Computed properties of LiZnN (P21/c)

This crystal was derived from LiBeN (P21/c) by replacing Be by Zn.

The geometry is from PBEsol (VASP, 520 eV cutoff) under symmetry constraints. Single-point runs followed with the hybrid HSE06@PBE (GPAW) and r2SCAN (GPAW). Values from the machine-learned potential SevenNet-l3i5+D3(BJ) follow a separate relaxation.

Computing times, on virtual CPUs of a shared server
Method | k-points | One run
PBEsol (VASP) | 7×6×6 | not given
r2SCAN (GPAW) | 7×6×6 | 25 min on 8 CPUs
HSE06@PBE (GPAW) | 4×3×3 | 4.9 min on 4 CPUs
SevenNet-l3i5+D3(BJ) | n/a | 1.1 s on 1 CPU
One run is the wall time to compute the 12-atom cell from scratch, at fixed geometry with those k-points, plus any analysis of its bands, orbitals and charges, which differs between methods.

The cell's proportions changed by 24% as it relaxed.

The crystal is monoclinic (P21/c). Its primitive cell in POSCAR format:
LiZnN
1.0
4.6801 0 -0.4466
0 5.1546 0
-3.9359 0 5.8713
Li Zn N
4 4 4
Direct
0.3273 0.5688 0.1068
0.6727 0.0688 0.3932
0.6727 0.4312 0.8932
0.3273 0.9312 0.6068
0.117 0.4138 0.3827
0.883 0.9138 0.1173
0.883 0.5862 0.6173
0.117 0.0862 0.8827
0.1675 0.2292 0.17
0.8325 0.7292 0.33
0.8325 0.7708 0.83
0.1675 0.2708 0.67

Li has 3 N at 2.02 to 2.14 Å; Zn has 3 N at 1.92 to 2.03 Å.

At 0 K, PBEsol finds no imaginary vibration at the zone centre.

Band gap (eV): PBEsol gives 0.36, HSE06@PBE gives 1.28, r2SCAN gives 0.63
Formation energy (eV/atom): PBEsol gives −0.287, SevenNet-l3i5+D3(BJ) gives −0.310
Volume per atom (Å³): PBEsol gives 11.05, SevenNet-l3i5+D3(BJ) gives 10.86
Bulk modulus (GPa): PBEsol gives 77, SevenNet-l3i5+D3(BJ) gives 79
Harmonic-mean electron mass (m_e): PBEsol gives 0.138
Harmonic-mean hole mass (m_e): PBEsol gives 0.22

In PBEsol the gap is direct; the valence edge is mainly N p and Zn d; the conduction edge is mainly N s, Zn s and Zn d.